Relaxed structures: Zn2PSb3

In Zn2PSb3, a fraction x of the Sb atoms was replaced by As. Every composition used one cell of 12 atoms with 6 of these sites, and the atoms and the lattice relaxed.

Zn2PSb2As (Cc), relaxed in PBEsol (VASP):
{"group": "Cc", "cell": {"a": 12.336, "b": 7.115, "c": 6.823, "beta": 90.63}, "sites": [["As", "4a", 0.1624, 0.1708, 0.6184], ["P", "4a", 0.0094, 0.3331, 0.5164], ["Sb", "4a", 0.0033, 0.3239, 0.1324], ["Sb", "4a", 0.334, 0.3194, 0.124], ["Zn", "4a", 0.1676, 0.1417, 0.9736], ["Zn", "4a", 0.3234, 0.3314, 0.5059]]}

Zn4P2Sb3As3 (P1), relaxed in PBEsol (VASP):
12
Lattice="6.0765 -3.5437 -0.0226 6.0523 3.5012 -0.0131 -0.0197 0.0092 6.7455" pbc="T T T"
Zn 10.013 1.025 0.106
Sb 8.051 -2.328 2.504
Sb 6.008 1.241 2.451
As 4.013 -2.302 2.552
P 5.914 -1.189 3.211
Zn 2.092 -1.197 3.509
Zn 10.056 -1.015 3.492
Sb 6.056 -1.233 5.82
As 8.064 2.222 5.92
As 4.126 2.311 5.931
P 6.074 1.225 6.586
Zn 2.163 1.051 6.666

Zn4P2SbAs5 (Cm), relaxed in PBEsol (VASP):
{"group": "Cm", "cell": {"a": 6.867, "b": 11.842, "c": 6.56, "beta": 90.42}, "sites": [["As", "2a", 0.1707, 0.5, 0.1394], ["As", "4b", 0.18, 0.1635, 0.1183], ["As", "4b", 0.3221, 0.338, 0.6197], ["P", "2a", 0.1741, 0.5, 0.5066], ["P", "2a", 0.343, 0, 0.0302], ["Sb", "2a", 0.3257, 0, 0.634], ["Zn", "4b", 0.1485, 0.1772, 0.486], ["Zn", "4b", 0.3427, 0.3344, 0.9916]]}
